Orthorhombic InNbH5 from first principles

This crystal was derived from InNbF5 (Imma) by replacing F by H.

We optimised the atoms and lattice with plane-wave PBEsol in VASP, keeping the symmetry. For comparison we relaxed it with the machine-learned potential PET-MAD-S 1.6.

Computing times, on virtual CPUs of a shared Intel Xeon server
Method | k-points | One run
PBEsol (VASP) | 6×6×6 | not given
HSE06 (VASP) | 3×3×3 | not given
PET-MAD-S 1.6 | n/a | under 1 s on 1 CPU
PBEsol+DMFT (w2dynamics) | 8×8×8 | 9.2 min on 8 CPUs
One run is the wall time to compute the 14-atom cell from scratch, at fixed geometry with those k-points, plus any analysis of its bands, orbitals and charges, which differs between methods. DMFT's k-points and times are for primitive cells, which can have fewer atoms, and one run covers its bands and all the iterations of its loop.

An atom moved by 1.1 Å as the cell relaxed, so its bonds may not be those that it was built with. The cell's proportions changed by 40% as it relaxed. A machine-learned potential finds that this structure, once disturbed, distorts and gains at least 197 meV per atom. The density of states is a broadened average over interpolated bands, and can be 20% or more from the value at the Fermi level itself.

Orthorhombic, Imma (No. 74), with a = 5.674 Å, b = 5.800 Å, c = 8.065 Å
H 4e (0, 3/4, 0.173), 8f (0.330, 0, 0), 8h (0, 0.559, 0.229)
Nb 4a (0, 0, 0)
In 4e (0, 1/4, 0.347)

Formation energy (eV/atom): PBEsol gives 0.269, PET-MAD-S 1.6 gives 0.368
Volume per atom (Å³): PBEsol gives 9.48, PET-MAD-S 1.6 gives 9.57
Density of states within 0.4 eV of E_F (states/eV per atom): PBEsol gives 0.33

It has no band gap in PBEsol, and the states at the Fermi level are mainly Nb d. Dynamical mean-field theory (PBEsol+DMFT in w2dynamics; U = 3.1 eV and J = 0.48 eV on Nb d) describes the paramagnet at 600 K. Such results depend on U and J. The paramagnet is a Fermi liquid. It has a mass enhancement of 1.6 and no large unscreened d moment.

At 0 K, PET-MAD-S 1.6 finds it unstable, with imaginary vibration at the zone centre (down to 636i cm⁻¹). In PBEsol it is unstable against its elements.